Crystal record: Mn2STe (Pmc21)

Mn2STe was derived from Cd2STe (Pmc21; itself made from CdS by substitution) by replacing Cd by Mg, then replacing Mg by Mn.

We optimised the atoms and lattice with plane-wave PBEsol in GPAW, keeping the symmetry. For comparison we relaxed it with the machine-learned potential MACE-MPA-0 and r2SCAN (VASP).

Computing times, on virtual CPUs of a shared Intel Xeon server
Method | k-points | One run
PBEsol (GPAW) | 8×5×5 | 2.3 min on 8 CPUs
r2SCAN (VASP) | 8×5×5 | not given
HSE06 (VASP) | 5×3×3 | not given
MACE-MPA-0 | n/a | under 1 s on 1 CPU
PBEsol+DMFT (w2dynamics) | 8×6×6 | not given
One run is the wall time to compute the 8-atom cell from scratch, at fixed geometry with those k-points, plus any analysis of its bands, orbitals and charges, which differs between methods. DMFT's k-points and times are for primitive cells, which can have fewer atoms, and one run covers its bands and all the iterations of its loop.

Spin-orbit coupling is left out of the properties listed below, though the crystal holds Te. The formation energy's elemental references include antiferromagnetic fcc Mn and the S8 molecule. The spins were started parallel, and another order may lie lower.

data_Mn2STe
_symmetry_space_group_name_H-M 'Pmc21'
_symmetry_Int_Tables_number 26
_cell_length_a 4.145
_cell_length_b 7.219
_cell_length_c 6.783
_cell_angle_alpha 90
_cell_angle_beta 90
_cell_angle_gamma 90
loop_
_atom_site_label
_atom_site_fract_x
_atom_site_fract_y
_atom_site_fract_z
S1 0 0.6638 0.1223
Mn1 0.5 0.1915 0.5247
Mn2 0 0.6368 0.4742
Te1 0.5 0.1723 0.1247

At 0 K, PBEsol in the program VASP finds no imaginary vibration at the zone centre.

Method | Band gap (eV) | Formation energy (eV/atom) | Spin moment per atom (μB) | Volume per atom (Å³)
PBEsol | 0.00 | −0.052 | 2.43 | 25.37
MACE-MPA-0 | n/a | −0.318 | n/a | 27.44
r2SCAN | 0.70 | −0.781 | 2.50 | 27.04

It has no band gap in PBEsol, and the states at the Fermi level are mainly Mn d. In VASP, PBEsol gives a formation energy of −0.093 eV/atom. LDA in the program VASP has no result, as its relaxation didn't settle in 14 steps. r2SCAN-L in the program VASP has no result, as it failed a test of convergence. Dynamical mean-field theory (PBEsol+DMFT in w2dynamics; U = 6 eV and J = 0.76 eV on Mn d; a static U of 3 eV on S p and 2 eV on Te p) describes the paramagnet at 600 K. Such results depend on U and J, and a gap is typically 0.6 eV off. The paramagnet is an insulator, whose states are 32% Mn d just below the gap and 91% just above. It has a gap of about 0.7 eV and unscreened d moments of up to 4.3 μB.